Relaxed structures: PtIrGeSi

Films of PtIrGeSi with (100) faces were cut to different thicknesses. Each has the bulk's composition, and bare surfaces. Indices refer to the conventional cell of the ordered crystal (Pmn21). The in-plane lattice was held at the bulk's, and all atoms relaxed.

The (100) surface of PtIrGeSi (Pmn21), 3.6 Å film, relaxed in PBEsol (VASP):
8
Lattice="5.5011 0 0 0 6.0948 0 0 0 14.7997" pbc="T T F"
Ge 0 3.048 5.915
Si 2.751 0 6.328
Ir 1.353 1.524 7.4
Pt 4.158 1.524 7.4
Pt 1.343 4.571 7.4
Ir 4.148 4.571 7.4
Si 2.751 3.047 8.472
Ge 0 0 8.885

The (100) surface of PtIrGeSi (Pmn21), 5.4 Å film, relaxed in PBEsol (VASP):
12
Lattice="5.5011 0 0 0 6.0948 0 0 0 16.5993" pbc="T T F"
Ge 0.358 3.485 6.384
Ir 1.365 1.27 6.562
Pt 4.064 1.774 6.603
Si 3.094 5.73 6.674
Ge 5.32 0.531 8.3
Si 2.404 2.464 8.3
Ir 4.106 4.331 8.3
Pt 1.401 4.724 8.3
Si 3.094 5.73 9.926
Ir 1.365 1.27 10.037
Pt 4.064 1.774 9.996
Ge 0.358 3.485 10.215

The (100) surface of PtIrGeSi (Pmn21), 7.2 Å film, relaxed in PBEsol (VASP):
16
Lattice="5.5011 0 0 0 6.0948 0 0 0 18.399" pbc="T T F"
Ge 0.311 3.462 6.242
Ir 1.291 1.287 6.694
Pt 4.012 1.796 6.664
Si 3.042 5.783 6.656
Ir 4.063 4.301 8.151
Pt 1.377 4.758 8.15
Ge 5.216 0.502 8.38
Si 2.384 2.491 8.351
Ge 0.285 3.549 10.019
Si 3.117 5.538 10.048
Ir 1.438 1.254 10.248
Pt 4.124 1.71 10.249
Si 2.459 2.735 11.743
Ir 4.21 4.334 11.705
Pt 1.489 4.843 11.735
Ge 5.19 0.414 12.157
